Relaxed structures: WMoN2

Biaxial strain was applied to WMoN2 in the (0001) plane. Positive strain is tensile. The atoms and the rest of the lattice relaxed, so that the only stress is the imposed one.

WMoN2 (P3m1), -1.5% biaxial strain in the (0001) plane, relaxed in PBE (VASP):
{"group": "P3m1", "cell": {"a": 2.818, "c": 11.618}, "sites": [["Mo", "1a", 0, 0, 0.7515], ["Mo", "1a", 0, 0, 0.9977], ["N", "1b", "1/3", "2/3", 0.6289], ["N", "1b", "1/3", "2/3", 0.8719], ["N", "1c", "2/3", "1/3", 0.1306], ["N", "1c", "2/3", "1/3", 0.3687], ["W", "1a", 0, 0, 0.2487], ["W", "1a", 0, 0, 0.502]]}

WMoN2 (P3m1), -3% biaxial strain in the (0001) plane, relaxed in PBE (VASP):
{"group": "P3m1", "cell": {"a": 2.775, "c": 11.717}, "sites": [["Mo", "1a", 0, 0, 0.7514], ["Mo", "1a", 0, 0, 0.9979], ["N", "1b", "1/3", "2/3", 0.6289], ["N", "1b", "1/3", "2/3", 0.872], ["N", "1c", "2/3", "1/3", 0.1304], ["N", "1c", "2/3", "1/3", 0.3689], ["W", "1a", 0, 0, 0.2487], ["W", "1a", 0, 0, 0.5018]]}

WMoN2 (P3m1), -4.5% biaxial strain in the (0001) plane, relaxed in PBE (VASP):
{"group": "P3m1", "cell": {"a": 2.732, "c": 11.823}, "sites": [["Mo", "1a", 0, 0, 0.7513], ["Mo", "1a", 0, 0, 0.9981], ["N", "1b", "1/3", "2/3", 0.6286], ["N", "1b", "1/3", "2/3", 0.8724], ["N", "1c", "2/3", "1/3", 0.13], ["N", "1c", "2/3", "1/3", 0.3692], ["W", "1a", 0, 0, 0.2487], ["W", "1a", 0, 0, 0.5017]]}

WMoN2 (P3m1), -4.5% biaxial strain in the (0001) plane, other dimensions held, relaxed in PBE (VASP):
{"group": "P3m1", "cell": {"a": 2.732, "c": 11.521}, "sites": [["Mo", "1a", 0, 0, 0.7515], ["Mo", "1a", 0, 0, 0.9983], ["N", "1b", "1/3", "2/3", 0.6291], ["N", "1b", "1/3", "2/3", 0.8722], ["N", "1c", "2/3", "1/3", 0.129], ["N", "1c", "2/3", "1/3", 0.3698], ["W", "1a", 0, 0, 0.2486], ["W", "1a", 0, 0, 0.5016]]}
